Relaxed structures: In2Sb2Se3Te3

A uniaxial stress strained In2Sb2Se3Te3 along [001]. Positive strain is tensile. Indices refer to the conventional cell of the ordered crystal (Imm2). The atoms and the rest of the lattice relaxed, so that the only stress is the imposed one.

In2Sb2Se3Te3 (Imm2), unstable to distortion according to a learned potential, relaxed in LDA (CP2K):
{"group": "Imm2", "cell": {"a": 4.192, "b": 5.925, "c": 21.8}, "sites": [["In", "2b", 0, 0.5, 0.0892], ["In", "2b", 0, 0.5, 0.8995], ["Sb", "2b", 0, 0.5, 0.3064], ["Sb", "2b", 0, 0.5, 0.706], ["Se", "2a", 0, 0, 0.3094], ["Se", "2a", 0, 0, 0.4987], ["Se", "2a", 0, 0, 0.8906], ["Te", "2a", 0, 0, 0.1078], ["Te", "2a", 0, 0, 0.695], ["Te", "2b", 0, 0.5, 0.4975]]}

In2Sb2Se3Te3 (Imm2), -1% uniaxial strain along [001], relaxed in r2SCAN (VASP):
{"group": "Imm2", "cell": {"a": 4.264, "b": 5.994, "c": 22.215}, "sites": [["In", "2b", 0, 0.5, 0.089], ["In", "2b", 0, 0.5, 0.8992], ["Sb", "2b", 0, 0.5, 0.3073], ["Sb", "2b", 0, 0.5, 0.7027], ["Se", "2a", 0, 0, 0.3118], ["Se", "2a", 0, 0, 0.5011], ["Se", "2a", 0, 0, 0.8874], ["Te", "2a", 0, 0, 0.1081], ["Te", "2a", 0, 0, 0.6938], ["Te", "2b", 0, 0.5, 0.4997]]}

In2Sb2Se3Te3 (Imm2), -1% uniaxial strain along [001], relaxed in PBEsol (VASP):
{"group": "Imm2", "cell": {"a": 4.236, "b": 5.94, "c": 21.725}, "sites": [["In", "2b", 0, 0.5, 0.089], ["In", "2b", 0, 0.5, 0.8993], ["Sb", "2b", 0, 0.5, 0.3062], ["Sb", "2b", 0, 0.5, 0.7064], ["Se", "2a", 0, 0, 0.3083], ["Se", "2a", 0, 0, 0.4989], ["Se", "2a", 0, 0, 0.8904], ["Te", "2a", 0, 0, 0.108], ["Te", "2a", 0, 0, 0.6956], ["Te", "2b", 0, 0.5, 0.498]]}

In2Sb2Se3Te3 (Imm2), -2% uniaxial strain along [001], relaxed in r2SCAN (VASP):
{"group": "Imm2", "cell": {"a": 4.291, "b": 5.996, "c": 21.99}, "sites": [["In", "2b", 0, 0.5, 0.0892], ["In", "2b", 0, 0.5, 0.8991], ["Sb", "2b", 0, 0.5, 0.3072], ["Sb", "2b", 0, 0.5, 0.7033], ["Se", "2a", 0, 0, 0.3116], ["Se", "2a", 0, 0, 0.5006], ["Se", "2a", 0, 0, 0.8876], ["Te", "2a", 0, 0, 0.1081], ["Te", "2a", 0, 0, 0.6939], ["Te", "2b", 0, 0.5, 0.4994]]}

In2Sb2Se3Te3 (Imm2), -2% uniaxial strain along [001], relaxed in PBEsol (VASP):
{"group": "Imm2", "cell": {"a": 4.267, "b": 5.943, "c": 21.505}, "sites": [["In", "2b", 0, 0.5, 0.0892], ["In", "2b", 0, 0.5, 0.8993], ["Sb", "2b", 0, 0.5, 0.3063], ["Sb", "2b", 0, 0.5, 0.7066], ["Se", "2a", 0, 0, 0.3083], ["Se", "2a", 0, 0, 0.4988], ["Se", "2a", 0, 0, 0.8905], ["Te", "2a", 0, 0, 0.1078], ["Te", "2a", 0, 0, 0.6956], ["Te", "2b", 0, 0.5, 0.4978]]}

In2Sb2Se3Te3 (Imm2), -3% uniaxial strain along [001], relaxed in r2SCAN (VASP):
{"group": "Imm2", "cell": {"a": 4.318, "b": 5.998, "c": 21.766}, "sites": [["In", "2b", 0, 0.5, 0.0894], ["In", "2b", 0, 0.5, 0.8991], ["Sb", "2b", 0, 0.5, 0.3071], ["Sb", "2b", 0, 0.5, 0.7038], ["Se", "2a", 0, 0, 0.3113], ["Se", "2a", 0, 0, 0.5004], ["Se", "2a", 0, 0, 0.8877], ["Te", "2a", 0, 0, 0.1082], ["Te", "2a", 0, 0, 0.6941], ["Te", "2b", 0, 0.5, 0.4991]]}

In2Sb2Se3Te3 (Imm2), -3% uniaxial strain along [001], relaxed in PBEsol (VASP):
{"group": "Imm2", "cell": {"a": 4.297, "b": 5.946, "c": 21.286}, "sites": [["In", "2b", 0, 0.5, 0.0893], ["In", "2b", 0, 0.5, 0.8992], ["Sb", "2b", 0, 0.5, 0.3063], ["Sb", "2b", 0, 0.5, 0.7068], ["Se", "2a", 0, 0, 0.3083], ["Se", "2a", 0, 0, 0.4987], ["Se", "2a", 0, 0, 0.8906], ["Te", "2a", 0, 0, 0.1077], ["Te", "2a", 0, 0, 0.6955], ["Te", "2b", 0, 0.5, 0.4976]]}

In2Sb2Se3Te3 (Imm2), -3% uniaxial strain along [001], relaxed in LDA (CP2K):
{"group": "Imm2", "cell": {"a": 4.281, "b": 5.932, "c": 21.145}, "sites": [["In", "2b", 0, 0.5, 0.0895], ["In", "2b", 0, 0.5, 0.8994], ["Sb", "2b", 0, 0.5, 0.3063], ["Sb", "2b", 0, 0.5, 0.7068], ["Se", "2a", 0, 0, 0.3093], ["Se", "2a", 0, 0, 0.4983], ["Se", "2a", 0, 0, 0.891], ["Te", "2a", 0, 0, 0.1076], ["Te", "2a", 0, 0, 0.6948], ["Te", "2b", 0, 0.5, 0.4971]]}

In2Sb2Se3Te3 (Imm2), -3% uniaxial strain along [001], other dimensions held, relaxed in r2SCAN (VASP):
{"group": "Imm2", "cell": {"a": 4.238, "b": 5.991, "c": 21.766}, "sites": [["In", "2b", 0, 0.5, 0.0899], ["In", "2b", 0, 0.5, 0.8997], ["Sb", "2b", 0, 0.5, 0.3067], ["Sb", "2b", 0, 0.5, 0.704], ["Se", "2a", 0, 0, 0.3119], ["Se", "2a", 0, 0, 0.4993], ["Se", "2a", 0, 0, 0.8883], ["Te", "2a", 0, 0, 0.108], ["Te", "2a", 0, 0, 0.6938], ["Te", "2b", 0, 0.5, 0.4985]]}

In2Sb2Se3Te3 (Imm2), -3% uniaxial strain along [001], other dimensions held, relaxed in PBEsol (VASP):
{"group": "Imm2", "cell": {"a": 4.207, "b": 5.938, "c": 21.286}, "sites": [["In", "2b", 0, 0.5, 0.0897], ["In", "2b", 0, 0.5, 0.8998], ["Sb", "2b", 0, 0.5, 0.3057], ["Sb", "2b", 0, 0.5, 0.707], ["Se", "2a", 0, 0, 0.3091], ["Se", "2a", 0, 0, 0.498], ["Se", "2a", 0, 0, 0.8909], ["Te", "2a", 0, 0, 0.1076], ["Te", "2a", 0, 0, 0.6949], ["Te", "2b", 0, 0.5, 0.4972]]}
